Ti5Ru (Cmmm)

This crystal was derived from Nb5Ru (Cmmm) by replacing Nb by Ti.

We optimised the atoms and lattice with plane-wave r2SCAN in our DFT code, keeping the symmetry. We then ran RPA@r2SCAN (VASP) on the result. For comparison we relaxed it with the hybrid HSE06 (our DFT code) and PBEsol (our DFT code).

Computing times, on virtual CPUs of a shared AMD EPYC server
Method | k-points | One run
r2SCAN (our DFT code) | 9×9×13 | 87 s on 1 CPU
PBEsol (our DFT code) | 9×9×13 | 48 s on 1 CPU
r2SCAN+SOC (our DFT code) | 9×9×13 | 83 s on 2 CPUs
HSE06 (our DFT code) | 7×7×11 | 2.5 min on 6 CPUs
HISS (our DFT code) | 7×7×11 | 54 s on 6 CPUs
RPA@r2SCAN (VASP) | n/a | not given
One run is the wall time to compute the 6-atom cell from scratch, at fixed geometry with those k-points, plus any analysis of its bands, orbitals and charges, which differs between methods. The RPA's time for a cell covers about twenty starts of its program, on the primitive cell and several k-meshes, which count as one run.

The RPA's numerical error is about 5 meV per atom in a crystal with a clear gap and 15 in one without, or at times three times that, so it doesn't resolve smaller differences. HSE06 tends to make a metal's bands too wide and its moments too large, so a GGA is often nearer to measurement. The density of states is a broadened average over interpolated bands, and can be 20% or more from the value at the Fermi level itself.

{"space_group": "Cmmm (No. 65)", "abc_angstrom": [4.524, 13.938, 3.092], "angles": [90, 90, 90], "sites": [["Ti", "2a", 0, 0, 0], ["Ti", "4i", 0, 0.3545, 0], ["Ti", "4j", 0, 0.1791, 0.5], ["Ru", "2c", 0, 0.5, 0.5]]}

Formation energy (eV/atom): r2SCAN gives −0.279, HSE06 gives −0.310, PBEsol gives −0.253, RPA@r2SCAN gives −0.224
Volume per atom (Å³): r2SCAN gives 16.25, HSE06 gives 16.17, PBEsol gives 15.75
Bulk modulus (GPa): PBEsol gives 141
Density of states at E_F (states/eV per atom): r2SCAN gives 1.12, HSE06 gives 0.72, PBEsol gives 1.27
Shear modulus (GPa): PBEsol gives 61
Debye temperature from elasticity (K): PBEsol gives 424
Highest phonon at Γ (cm⁻¹): r2SCAN gives 264, HSE06 gives 268, PBEsol gives 270

It has no band gap in r2SCAN, and the states at the Fermi level are mainly Ti d. It has none in HSE06 or HISS either.

At 0 K, r2SCAN finds no imaginary vibration at the zone centre.